Monoclinic Sc4Pd3PtZn2 from first principles

Sc4Pd3PtZn2 was derived from Sc2Pd2Zn (Immm) by replacing 25% of the Pd by Pt in an ordered pattern.

r2SCAN: meta-GGA DFT, gave the structure
HISS: hybrid DFT, relaxed for itself
PBEsol: plane-wave DFT, relaxed for itself

Computing times, on virtual CPUs of a shared Intel Xeon server
Method | k-points | One run
r2SCAN | 6×6×5 | 3.3 min on 2 CPUs
PBEsol | 6×6×5 | 4.4 min on 1 CPU
HISS | 6×6×5 | 3.9 min on 8 CPUs
One run is the wall time to compute the 10-atom cell from scratch, at fixed geometry with those k-points, plus any analysis of its bands, orbitals and charges, which differs between methods.

HISS tends to make a metal's bands too wide and its moments too large, so a GGA is often nearer to measurement. HISS is a doubly range-separated hybrid on PBE, with exact exchange only at middle range. The density of states is a broadened average over interpolated bands, and can be 20% or more from the value at the Fermi level itself.

The crystal is monoclinic (Cm). Its primitive cell in extended XYZ format, in Å:
10
Lattice="-2.1181 2.7718 3.8272 2.1181 -2.7718 3.8272 4.2382 5.5452 0" pbc="T T T"
Sc 0.025 -0.014 2.288
Sc 2.093 2.761 6.128
Sc 0.025 -0.014 5.366
Sc 2.093 2.761 1.526
Zn -0.003 2.768 3.827
Zn 4.242 2.781 3.827
Pt 2.126 -1.291 3.827
Pd 2.115 4.236 3.827
Pd 2.124 1.344 3.827
Pd 2.113 6.848 3.827

At 0 K, r2SCAN finds no imaginary vibration at the zone centre. Its r2SCAN energy of mixing from Sc2Pd2Zn and Sc2Pt2Zn in the Immm structure is −5 meV/atom.

Property | Method and value
Formation energy (eV/atom) | r2SCAN gives −0.861, PBEsol gives −0.810
Volume per atom (Å³) | r2SCAN gives 17.98, HISS gives 18.13, PBEsol gives 17.60
Bulk modulus (GPa) | PBEsol gives 122
Density of states within 0.4 eV of E_F (states/eV per atom) | r2SCAN gives 0.63, HISS gives 0.45, PBEsol gives 0.67
Shear modulus (GPa) | PBEsol gives 40
Debye temperature from elasticity (K) | PBEsol gives 291

It has no band gap in r2SCAN. It has none in HISS either.